Relaxed structures: SrZn2Sb2

In SrZn2Sb2, every Zn atom was replaced by Cu, Cd or Sn. Each began in the structure of SrZn2Sb2, and the atoms and the lattice relaxed within its symmetry.

SrCu2Sb2 (P-3m1), unstable to distortion according to a learned potential, relaxed in PBEsol:
{"group": "P-3m1", "cell": {"a": 4.418, "c": 7.052}, "sites": [["Cu", "2d", "1/3", "2/3", 0.6808], ["Sb", "2d", "1/3", "2/3", 0.3058], ["Sr", "1a", 0, 0, 0]]}

SrSn2Sb2 (P-3m1), held on the lattice of SrZn2Sb2, relaxed in PBEsol:
{"group": "P-3m1", "cell": {"a": 4.477, "c": 7.6}, "sites": [["Sb", "2d", "1/3", "2/3", 0.1995], ["Sn", "2d", "1/3", "2/3", 0.6299], ["Sr", "1a", 0, 0, 0]]}
